Relaxed structures: BaSrAu10

A uniaxial stress strained BaSrAu10 along [0001]. Positive strain is tensile. The atoms and the rest of the lattice relaxed, so that the only stress is the imposed one.

BaSrAu10 (P6/mmm), -1.6% uniaxial strain along [0001], relaxed in PBEsol (Quantum ESPRESSO) (doubtful: the k-mesh, or the interpolation on it, may be too coarse):
{"group": "P6/mmm", "cell": {"a": 5.673, "c": 9.027}, "sites": [["Au", "2c", "1/3", "2/3", 0], ["Au", "2d", "1/3", "2/3", 0.5], ["Au", "6i", 0, 0.5, 0.2488], ["Ba", "1b", 0, 0, 0.5], ["Sr", "1a", 0, 0, 0]]}

BaSrAu10 (P6/mmm), -0.8% uniaxial strain along [0001], relaxed in PBEsol (Quantum ESPRESSO) (doubtful: the k-mesh, or the interpolation on it, may be too coarse):
{"group": "P6/mmm", "cell": {"a": 5.652, "c": 9.1}, "sites": [["Au", "2c", "1/3", "2/3", 0], ["Au", "2d", "1/3", "2/3", 0.5], ["Au", "6i", 0, 0.5, 0.2488], ["Ba", "1b", 0, 0, 0.5], ["Sr", "1a", 0, 0, 0]]}

BaSrAu10 (P6/mmm), +0.8% uniaxial strain along [0001], relaxed in PBEsol (Quantum ESPRESSO) (doubtful: the k-mesh, or the interpolation on it, may be too coarse):
{"group": "P6/mmm", "cell": {"a": 5.617, "c": 9.247}, "sites": [["Au", "2c", "1/3", "2/3", 0], ["Au", "2d", "1/3", "2/3", 0.5], ["Au", "6i", 0, 0.5, 0.2487], ["Ba", "1b", 0, 0, 0.5], ["Sr", "1a", 0, 0, 0]]}

BaSrAu10 (P6/mmm), +1.6% uniaxial strain along [0001], relaxed in PBEsol (Quantum ESPRESSO) (doubtful: the k-mesh, or the interpolation on it, may be too coarse):
{"group": "P6/mmm", "cell": {"a": 5.602, "c": 9.32}, "sites": [["Au", "2c", "1/3", "2/3", 0], ["Au", "2d", "1/3", "2/3", 0.5], ["Au", "6i", 0, 0.5, 0.2487], ["Ba", "1b", 0, 0, 0.5], ["Sr", "1a", 0, 0, 0]]}

BaSrAu10 (P6/mmm), +1.6% uniaxial strain along [0001], other dimensions held, relaxed in PBEsol (Quantum ESPRESSO) (doubtful: the k-mesh, or the interpolation on it, may be too coarse):
{"group": "P6/mmm", "cell": {"a": 5.634, "c": 9.32}, "sites": [["Au", "2c", "1/3", "2/3", 0], ["Au", "2d", "1/3", "2/3", 0.5], ["Au", "6i", 0, 0.5, 0.2486], ["Ba", "1b", 0, 0, 0.5], ["Sr", "1a", 0, 0, 0]]}
